Relaxed structures: H2MgO2

Sheets with different numbers of (0001) layers were taken from layered H2MgO2, stacked as in the bulk. Each sheet stands free in vacuum, and its atoms and in-plane lattice relaxed.

A sheet of H2MgO2 (P-3m1), 1 layer, relaxed in r2SCAN+rVV10:
5
Lattice="3.1282 0 0 -1.5641 2.7091 0 0 0 17.0295" pbc="T T F"
H 1.564 0.903 6.529
O 1.564 0.903 7.484
Mg 0 0 8.515
O 0 1.806 9.545
H 0 1.806 10.501

A sheet of H2MgO2 (P-3m1), 1 layer, relaxed in rVV10:
5
Lattice="3.1713 0 0 -1.5856 2.7464 0 0 0 17.0295" pbc="T T F"
H 1.586 0.915 6.512
O 1.586 0.915 7.478
Mg 0 0 8.515
O 0 1.831 9.552
H 0 1.831 10.517

A sheet of H2MgO2 (P-3m1), 2 layers, relaxed in r2SCAN+rVV10:
10
Lattice="3.1309 0 0 -1.5655 2.7114 0 0 0 21.7093" pbc="T T F"
H 1.565 0.904 6.556
O 1.565 0.904 7.512
Mg 0 0 8.541
O 0 1.808 9.58
H 0 1.808 10.541
H 1.565 0.904 11.168
O 1.565 0.904 12.129
Mg 0 0 13.169
O 0 1.808 14.197
H 0 1.808 15.153

A sheet of H2MgO2 (P-3m1), 2 layers, relaxed in rVV10:
10
Lattice="3.1741 0 0 -1.5871 2.7489 0 0 0 21.7093" pbc="T T F"
H 1.587 0.916 6.504
O 1.587 0.916 7.47
Mg 0 0 8.505
O 0 1.833 9.551
H 0 1.833 10.522
H 1.587 0.916 11.187
O 1.587 0.916 12.158
Mg 0 0 13.205
O 0 1.833 14.239
H 0 1.833 15.205

A sheet of H2MgO2 (P-3m1), 4 layers, relaxed in r2SCAN+rVV10:
20
Lattice="3.1324 0 0 -1.5662 2.7128 0 0 0 31.0689" pbc="T T F"
H 1.566 0.904 6.624
O 1.566 0.904 7.58
Mg 0 0 8.608
O 0 1.809 9.647
H 0 1.809 10.608
H 1.566 0.904 11.229
O 1.566 0.904 12.19
Mg 0 0 13.227
O 0 1.809 14.265
H 0 1.809 15.226
H 1.566 0.904 15.843
O 1.566 0.904 16.804
Mg 0 0 17.842
O 0 1.809 18.879
H 0 1.809 19.84
H 1.566 0.904 20.461
O 1.566 0.904 21.422
Mg 0 0 22.461
O 0 1.809 23.489
H 0 1.809 24.445

A sheet of H2MgO2 (P-3m1), 4 layers, relaxed in rVV10:
20
Lattice="3.1758 0 0 -1.5879 2.7503 0 0 0 31.0689" pbc="T T F"
H 1.588 0.917 6.502
O 1.588 0.917 7.468
Mg 0 0 8.502
O 0 1.834 9.547
H 0 1.834 10.519
H 1.588 0.917 11.177
O 1.588 0.917 12.149
Mg 0 0 13.192
O 0 1.834 14.236
H 0 1.834 15.208
H 1.588 0.917 15.861
O 1.588 0.917 16.833
Mg 0 0 17.876
O 0 1.834 18.92
H 0 1.834 19.891
H 1.588 0.917 20.55
O 1.588 0.917 21.521
Mg 0 0 22.567
O 0 1.834 23.601
H 0 1.834 24.567
